Relaxed structures: HfZrCN

Films of HfZrCN with (11-20) faces were cut to different thicknesses. Each has the bulk's composition, and bare surfaces. The in-plane lattice was held at the bulk's, and all atoms relaxed.

The (11-20) surface of HfZrCN (R3m), 4.9 Å film, relaxed in PBEsol (VASP):
12
Lattice="5.6162 0 0 -1.8702 5.2927 0 0 0 16.2409" pbc="T T F"
C 1.036 1.267 6.472
Zr 4.56 2.717 6.6
N 2.809 3.952 6.648
Hf 0.984 5.274 6.632
Zr 0.018 0.058 8.12
N 3.71 1.314 8.12
Hf 1.831 2.627 8.12
C 0.013 3.984 8.12
Zr 4.56 2.717 9.641
N 2.809 3.952 9.593
Hf 0.984 5.274 9.609
C 1.036 1.267 9.769
